Relaxed structures: Ga2Al3P5

Hydrostatic pressure was applied to Ga2Al3P5. The atoms and the lattice relaxed at each pressure.

Ga2Al3P5 (R3m), at 1 GPa, relaxed in r2SCAN (our DFT code):
{"group": "R3m", "cell": {"a": 3.853, "c": 47.18}, "sites": [["Al", "3a", 0, 0, 0.2002], ["Al", "3a", 0, 0, 0.3998], ["Al", "3a", 0, 0, 0.8], ["Ga", "3a", 0, 0, 0.6002], ["Ga", "3a", 0, 0, 0.9998], ["P", "3a", 0, 0, 0.0498], ["P", "3a", 0, 0, 0.2502], ["P", "3a", 0, 0, 0.4499], ["P", "3a", 0, 0, 0.65], ["P", "3a", 0, 0, 0.8501]]}

Ga2Al3P5 (R3m), at 1 GPa, relaxed in PBEsol (our DFT code):
{"group": "R3m", "cell": {"a": 3.845, "c": 47.089}, "sites": [["Al", "3a", 0, 0, 0.2], ["Al", "3a", 0, 0, 0.6002], ["Al", "3a", 0, 0, 0.7998], ["Ga", "3a", 0, 0, 0.0002], ["Ga", "3a", 0, 0, 0.3998], ["P", "3a", 0, 0, 0.1498], ["P", "3a", 0, 0, 0.35], ["P", "3a", 0, 0, 0.5501], ["P", "3a", 0, 0, 0.7497], ["P", "3a", 0, 0, 0.9503]]}

Ga2Al3P5 (R3m), at 1 GPa, relaxed in LDA (VASP):
{"group": "R3m", "cell": {"a": 3.822, "c": 46.807}, "sites": [["Al", "3a", 0, 0, 0.2003], ["Al", "3a", 0, 0, 0.3996], ["Al", "3a", 0, 0, 0.8], ["Ga", "3a", 0, 0, 0.6003], ["Ga", "3a", 0, 0, 0.9997], ["P", "3a", 0, 0, 0.0496], ["P", "3a", 0, 0, 0.2504], ["P", "3a", 0, 0, 0.4498], ["P", "3a", 0, 0, 0.65], ["P", "3a", 0, 0, 0.8502]]}

Ga2Al3P5 (R3m), at 2 GPa, relaxed in r2SCAN (our DFT code):
{"group": "R3m", "cell": {"a": 3.839, "c": 47.016}, "sites": [["Al", "3a", 0, 0, 0.2002], ["Al", "3a", 0, 0, 0.3998], ["Al", "3a", 0, 0, 0.8], ["Ga", "3a", 0, 0, 0.6002], ["Ga", "3a", 0, 0, 0.9998], ["P", "3a", 0, 0, 0.0498], ["P", "3a", 0, 0, 0.2502], ["P", "3a", 0, 0, 0.4499], ["P", "3a", 0, 0, 0.65], ["P", "3a", 0, 0, 0.8501]]}

Ga2Al3P5 (R3m), at 2 GPa, relaxed in PBEsol (our DFT code):
{"group": "R3m", "cell": {"a": 3.831, "c": 46.919}, "sites": [["Al", "3a", 0, 0, 0.2], ["Al", "3a", 0, 0, 0.6002], ["Al", "3a", 0, 0, 0.7998], ["Ga", "3a", 0, 0, 0.0002], ["Ga", "3a", 0, 0, 0.3998], ["P", "3a", 0, 0, 0.1498], ["P", "3a", 0, 0, 0.35], ["P", "3a", 0, 0, 0.5501], ["P", "3a", 0, 0, 0.7497], ["P", "3a", 0, 0, 0.9503]]}

Ga2Al3P5 (R3m), at 2 GPa, relaxed in LDA (VASP):
{"group": "R3m", "cell": {"a": 3.809, "c": 46.646}, "sites": [["Al", "3a", 0, 0, 0.2], ["Al", "3a", 0, 0, 0.6004], ["Al", "3a", 0, 0, 0.7997], ["Ga", "3a", 0, 0, 0.0003], ["Ga", "3a", 0, 0, 0.3997], ["P", "3a", 0, 0, 0.1498], ["P", "3a", 0, 0, 0.35], ["P", "3a", 0, 0, 0.5502], ["P", "3a", 0, 0, 0.7496], ["P", "3a", 0, 0, 0.9504]]}

Ga2Al3P5 (R3m), at 4 GPa, relaxed in r2SCAN (our DFT code):
{"group": "R3m", "cell": {"a": 3.814, "c": 46.709}, "sites": [["Al", "3a", 0, 0, 0.2002], ["Al", "3a", 0, 0, 0.3998], ["Al", "3a", 0, 0, 0.8], ["Ga", "3a", 0, 0, 0.6002], ["Ga", "3a", 0, 0, 0.9998], ["P", "3a", 0, 0, 0.0498], ["P", "3a", 0, 0, 0.2502], ["P", "3a", 0, 0, 0.4499], ["P", "3a", 0, 0, 0.65], ["P", "3a", 0, 0, 0.8501]]}

Ga2Al3P5 (R3m), at 4 GPa, relaxed in PBEsol (our DFT code):
{"group": "R3m", "cell": {"a": 3.805, "c": 46.603}, "sites": [["Al", "3a", 0, 0, 0.2002], ["Al", "3a", 0, 0, 0.3998], ["Al", "3a", 0, 0, 0.8], ["Ga", "3a", 0, 0, 0.6002], ["Ga", "3a", 0, 0, 0.9998], ["P", "3a", 0, 0, 0.0497], ["P", "3a", 0, 0, 0.2503], ["P", "3a", 0, 0, 0.4499], ["P", "3a", 0, 0, 0.65], ["P", "3a", 0, 0, 0.8502]]}

Ga2Al3P5 (R3m), at 4 GPa, relaxed in LDA (VASP):
{"group": "R3m", "cell": {"a": 3.784, "c": 46.343}, "sites": [["Al", "3a", 0, 0, 0.2], ["Al", "3a", 0, 0, 0.6004], ["Al", "3a", 0, 0, 0.7996], ["Ga", "3a", 0, 0, 0.0003], ["Ga", "3a", 0, 0, 0.3998], ["P", "3a", 0, 0, 0.1498], ["P", "3a", 0, 0, 0.35], ["P", "3a", 0, 0, 0.5502], ["P", "3a", 0, 0, 0.7495], ["P", "3a", 0, 0, 0.9504]]}
